Crystal record: CdBePH (P3m1)

CdBePH was modelled from CaBePH (P3m1) by replacing Ca by Cd.

Structure relaxed by r2SCAN in our DFT code. Also run on that structure: RPA@r2SCAN (VASP). Relaxed separately: PBEsol (our DFT code).

Computing times, on virtual CPUs of a shared AMD EPYC server
Method | k-points | One run
r2SCAN (our DFT code) | 12×12×9 | 36 s on 1 CPU
r2SCAN (VASP) | 12×12×9 | not given
PBEsol (our DFT code) | 12×12×9 | 18 s on 1 CPU
TASK (VASP) | 12×12×9 | not given
r2SCAN+D3(BJ) (GPAW) | 12×12×9 | not given
HSEsol (our DFT code) | 11×11×9 | 43 s on 4 CPUs
HSE06 (our DFT code) | 11×11×9 | 56 s on 4 CPUs
RPA@r2SCAN (VASP) | n/a | not given
One run is the wall time to compute the 4-atom cell from scratch, at fixed geometry with those k-points, plus any analysis of its bands, orbitals and charges, which differs between methods. The RPA's time for a cell covers about twenty starts of its program, on the primitive cell and several k-meshes, which count as one run.

A machine-learned potential finds that this structure, once disturbed, distorts and gains at least 75 meV per atom. The formation energy's elemental references include orthorhombic P. The RPA's numerical error is about 5 meV per atom in a crystal with a clear gap and 15 in one without, or at times three times that, so it doesn't resolve smaller differences. The density of states is a broadened average over interpolated bands, and can be 20% or more from the value at the Fermi level itself.

data_CdBePH
_symmetry_space_group_name_H-M 'P3m1'
_symmetry_Int_Tables_number 156
_cell_length_a 3.613
_cell_length_b 3.613
_cell_length_c 4.777
_cell_angle_alpha 90
_cell_angle_beta 90
_cell_angle_gamma 120
loop_
_atom_site_label
_atom_site_fract_x
_atom_site_fract_y
_atom_site_fract_z
H1 0.3333 0.6667 0.1241
Be1 0.3333 0.6667 0.4387
P1 0.6667 0.3333 0.5716
Cd1 0 0 0.9523

Formation energy (eV/atom): r2SCAN gives 0.025, PBEsol gives 0.065, RPA@r2SCAN gives 0.040
Volume per atom (Å³): r2SCAN gives 13.50, PBEsol gives 12.88
Bulk modulus (GPa): PBEsol gives 68
Density of states at E_F (states/eV per atom): r2SCAN gives 0.13, PBEsol gives 0.17
Shear modulus (GPa): PBEsol gives 23
Debye temperature from elasticity (K): PBEsol gives 311

It has no band gap in r2SCAN. It has none in HSEsol or HSE06 either.

At 0 K, r2SCAN finds no imaginary vibration at the zone centre, though the machine-learned potential PET-OMAD-S finds it unstable, with imaginary vibration in a supercell of 32 atoms (down to 255i cm⁻¹). In r2SCAN it is unstable against its elements.